Relaxed structures: Ag3Al

Films of Ag3Al with (100) faces were cut to different thicknesses. Each has the bulk's composition, and bare surfaces. The in-plane lattice was held at the bulk's, and all atoms relaxed.

The (100) surface of Ag3Al (I4/mmm), 4.0 Å film, relaxed in PBEsol (VASP):
8
Lattice="8.1695 0 0 0 3.9816 0 0 0 14.9881" pbc="T T F"
Ag 0 1.991 6.329
Ag 2.225 0 6.498
Ag 5.944 0 6.498
Al 4.085 1.991 6.883
Al 0 0 8.105
Ag 1.859 1.991 8.49
Ag 6.31 1.991 8.49
Ag 4.085 0 8.659

The (100) surface of Ag3Al (I4/mmm), 6.0 Å film, relaxed in PBEsol (VASP):
12
Lattice="8.1695 0 0 0 3.9816 0 0 0 16.9762" pbc="T T F"
Ag 2.098 0 6.485
Ag 6.072 0 6.485
Ag 0 1.991 6.603
Al 4.085 1.991 6.583
Al 0 0 8.488
Ag 4.085 0 8.488
Ag 2.066 1.991 8.488
Ag 6.103 1.991 8.488
Ag 0 1.991 10.373
Al 4.085 1.991 10.393
Ag 2.098 0 10.491
Ag 6.072 0 10.491

The (100) surface of Ag3Al (I4/mmm), 8.0 Å film, relaxed in PBEsol (VASP):
16
Lattice="8.1695 0 0 0 3.9816 0 0 0 18.9644" pbc="T T F"
Ag 2.165 0 6.496
Ag 6.005 0 6.496
Ag 0 1.991 6.556
Al 4.085 1.991 6.617
Al 0 0 8.376
Ag 2.072 1.991 8.477
Ag 6.097 1.991 8.477
Ag 4.085 0 8.616
Ag 0 1.991 10.349
Ag 2.013 0 10.487
Ag 6.157 0 10.487
Al 4.085 1.991 10.588
Al 0 0 12.347
Ag 4.085 0 12.408
Ag 1.92 1.991 12.468
Ag 6.25 1.991 12.468
